Relaxed structures: SrFe2OSe2

In SrFe2OSe2, one Se atom in 8 was replaced by P or S. All runs used one cell of 24 atoms, in which the atoms and the lattice relaxed.

SrFe2OSe2 (Pmmn), spin-polarized, not the ground state, relaxed in r2SCAN (our DFT code):
{"group": "Pmmn", "origin": 2, "cell": {"a": 3.916, "b": 9.533, "c": 6.669}, "sites": [["Fe", "4e", 0.25, 0.5678, 0.3926], ["O", "2b", 0.25, 0.75, 0.2706], ["Se", "4e", 0.25, 0.5558, 0.7614], ["Sr", "2a", 0.25, 0.25, 0.9629]]}

SrFe2OSe2 (Pmmn), spin-polarized, not the ground state, relaxed in PBEsol (our DFT code):
{"group": "Pmmn", "origin": 2, "cell": {"a": 3.738, "b": 9.461, "c": 6.558}, "sites": [["Fe", "4e", 0.25, 0.5694, 0.3987], ["O", "2b", 0.25, 0.75, 0.2771], ["Se", "4e", 0.25, 0.5564, 0.7601], ["Sr", "2a", 0.25, 0.25, 0.9588]]}

SrFe2OSe2 (Pmmn), spin-polarized, not the ground state, relaxed in BEEF-vdW (VASP):
{"group": "Pmmn", "origin": 2, "cell": {"a": 3.971, "b": 9.672, "c": 6.755}, "sites": [["Fe", "4e", 0.25, 0.5682, 0.3912], ["O", "2b", 0.25, 0.75, 0.267], ["Se", "4e", 0.25, 0.5555, 0.7589], ["Sr", "2a", 0.25, 0.25, 0.9609]]}

SrFe2OSe2 (Pmmn), spin-polarized, not the ground state, relaxed in r2SCAN+rVV10 (our DFT code):
{"group": "Pmmn", "origin": 2, "cell": {"a": 3.895, "b": 9.483, "c": 6.629}, "sites": [["Fe", "4e", 0.25, 0.5674, 0.3925], ["O", "2b", 0.25, 0.75, 0.2701], ["Se", "4e", 0.25, 0.5565, 0.763], ["Sr", "2a", 0.25, 0.25, 0.9645]]}

SrFe2OSe2 (Pmmn), spin-polarized, not the ground state, relaxed in HISS (our DFT code) (doubtful: it relaxed to a cell whose proportions differ from the given one's by over 8%):
{"group": "Pmmn", "origin": 2, "cell": {"a": 4.057, "b": 10.091, "c": 6.524}, "sites": [["Fe", "4e", 0.25, 0.5803, 0.3506], ["O", "2b", 0.25, 0.75, 0.2253], ["Se", "4e", 0.25, 0.5575, 0.7442], ["Sr", "2a", 0.25, 0.25, 0.0018]]}

SrFe2OSe2 (Pmmn), spin-polarized, not the ground state, relaxed in HSE06 (our DFT code):
{"group": "Pmmn", "origin": 2, "cell": {"a": 4.06, "b": 9.968, "c": 6.56}, "sites": [["Fe", "4e", 0.25, 0.5784, 0.359], ["O", "2b", 0.25, 0.75, 0.2331], ["Se", "4e", 0.25, 0.5566, 0.7479], ["Sr", "2a", 0.25, 0.25, 0.9926]]}

P substituting for Se in SrFe2OSe2 (Pmmn), 1 in 8, spin-polarized, not the ground state, relaxed in r2SCAN (our DFT code):
24
Lattice="-7.9013 0 0 3.9506 0.0367 6.6317 0 9.5364 0.0557" pbc="T T T"
Sr -5.926 4.796 0.222
Sr -1.975 4.778 0.252
Se -5.926 1.859 1.642
Se -1.975 1.887 1.605
P -5.926 7.683 1.648
Se -1.975 7.644 1.707
O -3.963 4.773 1.766
O 0.012 4.773 1.766
Fe -4.077 6.521 2.515
Fe 0.126 6.521 2.515
Fe -3.967 3.048 2.611
Fe 0.016 3.048 2.611
Fe -1.975 1.765 4.043
Fe 1.975 7.869 3.995
Fe 1.975 1.743 4.128
Fe -1.975 7.879 4.176
O -1.975 0.037 4.907
Se -3.965 6.662 5.019
Se 0.014 6.662 5.019
O 1.975 9.55 4.958
Se -3.955 2.929 5.071
Se 0.004 2.929 5.071
Sr -3.937 9.529 6.529
Sr -0.014 9.529 6.529

P substituting for Se in SrFe2OSe2 (Pmmn), 1 in 8, spin-polarized, not the ground state, relaxed in PBEsol (our DFT code) (doubtful):
24
Lattice="-7.4712 0 0 3.7356 0.0504 6.5275 0 9.327 0.0757" pbc="T T T"
Sr -5.603 4.678 0.258
Sr -1.868 4.677 0.295
Se -5.603 1.802 1.578
Se -1.868 1.83 1.582
Se -1.868 7.485 1.597
O -3.761 4.724 1.815
O 0.026 4.724 1.815
P -5.603 7.465 1.887
Fe -3.739 3.017 2.627
Fe 0.003 3.017 2.627
Fe -3.815 6.404 2.597
Fe 0.08 6.404 2.597
Fe -1.868 1.719 3.948
Fe 1.868 1.732 3.954
Fe -1.868 7.655 3.951
Fe 1.868 7.699 4.008
O -1.868 9.332 4.815
O 1.868 9.359 4.845
Se -3.766 6.488 4.926
Se 0.03 6.488 4.926
Se -3.731 2.91 4.994
Se -0.005 2.91 4.994
Sr -3.726 9.331 6.376
Sr -0.01 9.331 6.376

P substituting for Se in SrFe2OSe2 (Pmmn), 1 in 8, spin-polarized, not the ground state, relaxed in BEEF-vdW (VASP):
24
Lattice="-7.7773 0 0 3.8887 0.0247 6.7395 0 9.6406 0.0388" pbc="T T T"
Sr -5.833 4.803 0.23
Sr -1.944 4.859 0.305
Se -1.944 1.892 1.613
Se -5.833 1.815 1.654
Se -1.944 7.713 1.69
O -3.936 4.841 1.824
O 0.047 4.841 1.824
P -5.833 7.822 1.807
Fe -3.9 3.087 2.659
Fe 0.011 3.087 2.659
Fe -4.103 6.581 2.662
Fe 0.215 6.581 2.662
Fe 1.944 7.935 4.038
Fe -1.944 1.772 4.08
Fe 1.944 1.77 4.123
Fe -1.944 7.923 4.113
O 1.944 9.645 4.952
O -1.944 9.655 4.967
Se -3.892 2.973 5.134
Se 0.004 2.973 5.134
Se -3.9 6.724 5.121
Se 0.012 6.724 5.121
Sr -3.889 9.625 6.524
Sr 0 9.625 6.524

P substituting for Se in SrFe2OSe2 (Pmmn), 1 in 8, spin-polarized, not the ground state, relaxed in r2SCAN+rVV10 (our DFT code):
24
Lattice="-7.8514 0 0 3.9257 0.036 6.5928 0 9.4869 0.0548" pbc="T T T"
Sr -5.889 4.771 0.216
Sr -1.963 4.752 0.244
Se -5.889 1.841 1.615
Se -1.963 1.867 1.583
P -5.889 7.646 1.627
Se -1.963 7.612 1.682
O -3.935 4.746 1.759
O 0.01 4.746 1.759
Fe -4.046 6.493 2.504
Fe 0.121 6.493 2.504
Fe -3.944 3.026 2.597
Fe 0.018 3.026 2.597
Fe -1.963 1.759 4.018
Fe 1.963 7.829 3.97
Fe 1.963 1.742 4.098
Fe -1.963 7.827 4.148
O -1.963 0.035 4.874
O 1.963 9.503 4.929
Se -3.941 6.621 5.003
Se 0.016 6.621 5.003
Se -3.927 2.922 5.054
Se 0.002 2.922 5.054
Sr -3.913 9.481 6.493
Sr -0.013 9.481 6.493

P substituting for Se in SrFe2OSe2 (Pmmn), 1 in 8, spin-polarized, not the ground state, relaxed in HSE06 (our DFT code):
24
Lattice="-8.0698 0 0 4.0349 -0.0045 6.6031 0 9.7384 -0.0048" pbc="T T T"
Sr -2.017 4.92 0.123
Sr -6.052 4.961 0.124
Se -2.017 1.936 1.649
O -4.034 4.886 1.607
O -0.001 4.886 1.607
Se -2.017 7.79 1.634
Se -6.052 1.947 1.661
P -6.052 7.868 1.657
Fe -4.15 6.635 2.398
Fe 0.115 6.635 2.398
Fe -4.037 3.211 2.47
Fe 0.002 3.211 2.47
Fe 2.017 8.057 4.009
Fe -2.017 8.007 4.138
Fe 2.017 1.631 4.173
Fe -2.017 1.666 4.153
Se -4.042 6.762 4.947
Se 0.007 6.762 4.947
Se -4.037 2.923 4.975
Se 0.002 2.923 4.975
O -2.017 9.705 4.981
O 2.017 9.698 5.031
Sr -4.018 9.631 6.521
Sr -0.017 9.631 6.521

S substituting for Se in SrFe2OSe2 (Pmmn), 1 in 8, spin-polarized, not the ground state, relaxed in r2SCAN (our DFT code):
24
Lattice="-7.8374 0 0 3.9187 0.0276 6.6336 0 9.5084 0.042" pbc="T T T"
Sr -5.878 4.77 0.237
Sr -1.959 4.768 0.248
Se -5.878 1.807 1.624
Se -1.959 1.882 1.582
Se -1.959 7.681 1.649
S -5.878 7.578 1.657
O -3.931 4.769 1.778
O 0.012 4.769 1.778
Fe -3.945 3.04 2.61
Fe 0.027 3.04 2.61
Fe -3.958 6.511 2.583
Fe 0.039 6.511 2.583
Fe -1.959 1.725 4.013
Fe 1.959 7.861 3.974
Fe 1.959 1.775 4.113
Fe -1.959 7.796 4.119
O 1.959 0.034 4.875
O -1.959 9.511 4.927
Se -3.905 2.924 5.066
Se -0.014 2.924 5.066
Se -3.933 6.632 5.051
Se 0.014 6.632 5.051
Sr -3.912 9.5 6.476
Sr -0.007 9.5 6.476

S substituting for Se in SrFe2OSe2 (Pmmn), 1 in 8, spin-polarized, not the ground state, relaxed in PBEsol (our DFT code):
24
Lattice="-7.4664 0 0 3.7332 0.0321 6.5236 0 9.4305 0.048" pbc="T T T"
Sr -1.867 4.722 0.294
Sr -5.6 4.755 0.267
Se -5.6 1.828 1.581
Se -1.867 1.841 1.582
S -5.6 7.596 1.644
Se -1.867 7.599 1.596
O -3.752 4.737 1.821
O 0.019 4.737 1.821
Fe -3.744 3.03 2.623
Fe 0.011 3.03 2.623
Fe -3.815 6.461 2.585
Fe 0.082 6.461 2.585
Fe -1.867 1.717 3.947
Fe 1.867 7.79 3.896
Fe 1.867 1.725 3.955
Fe -1.867 7.739 3.968
O 1.867 0.022 4.743
O -1.867 9.435 4.78
Se -3.729 2.905 4.99
Se -0.005 2.905 4.99
Se -3.756 6.559 4.961
Se 0.022 6.559 4.961
Sr -3.722 9.412 6.348
Sr -0.012 9.412 6.348

S substituting for Se in SrFe2OSe2 (Pmmn), 1 in 8, spin-polarized, not the ground state, relaxed in BEEF-vdW (VASP):
24
Lattice="-7.9394 0 0 3.9697 0.0278 6.7144 0 9.6447 0.0422" pbc="T T T"
Sr -5.955 4.845 0.248
Sr -1.985 4.838 0.268
Se -1.985 1.907 1.623
Se -5.955 1.836 1.652
S -5.955 7.69 1.689
Se -1.985 7.789 1.675
O -3.986 4.84 1.785
O 0.017 4.84 1.785
Fe -3.996 3.089 2.637
Fe 0.026 3.089 2.637
Fe -4.014 6.606 2.609
Fe 0.045 6.606 2.609
Fe 1.985 7.967 4.026
Fe -1.985 1.754 4.086
Fe 1.985 1.784 4.154
Fe -1.985 7.915 4.165
O 1.985 0.022 4.948
O -1.985 9.653 5.007
Se -3.963 2.963 5.12
Se -0.007 2.963 5.12
Se -3.983 6.725 5.099
Se 0.013 6.725 5.099
Sr -3.964 9.634 6.541
Sr -0.005 9.634 6.541

S substituting for Se in SrFe2OSe2 (Pmmn), 1 in 8, spin-polarized, not the ground state, relaxed in r2SCAN+rVV10 (our DFT code):
24
Lattice="-7.7931 0 0 3.8965 0.0276 6.596 0 9.4575 0.042" pbc="T T T"
Sr -5.845 4.75 0.229
Sr -1.948 4.743 0.244
Se -5.845 1.786 1.608
Se -1.948 1.867 1.56
S -5.845 7.546 1.632
Se -1.948 7.644 1.627
O -3.911 4.744 1.771
O 0.015 4.744 1.771
Fe -3.926 3.018 2.595
Fe 0.03 3.018 2.595
Fe -3.934 6.483 2.57
Fe 0.037 6.483 2.57
Fe 1.948 7.818 3.945
Fe -1.948 1.723 3.992
Fe 1.948 1.769 4.091
Fe -1.948 7.744 4.096
O 1.948 0.03 4.849
O -1.948 9.46 4.896
Se -3.914 6.589 5.032
Se 0.018 6.589 5.032
Se -3.882 2.914 5.05
Se -0.014 2.914 5.05
Sr -3.889 9.452 6.446
Sr -0.008 9.452 6.446
